Relaxed structures: Hf3N4

In Hf3N4, every Hf atom was replaced by Ti or Zr. Each began in the structure of Hf3N4, and the atoms and the lattice relaxed within its symmetry.

Ti3N4 (C2/m), held on the lattice of Hf3N4, relaxed in PBEsol (Quantum ESPRESSO):
{"group": "C2/m", "cell": {"a": 10.539, "b": 3.192, "c": 5.62, "beta": 105.51}, "sites": [["N", "4i", 0.1212, 0.5, 0.9133], ["N", "4i", 0.1567, 0, 0.3291], ["Ti", "2a", 0, 0, 0], ["Ti", "4i", 0.2468, 0.5, 0.2504]]}
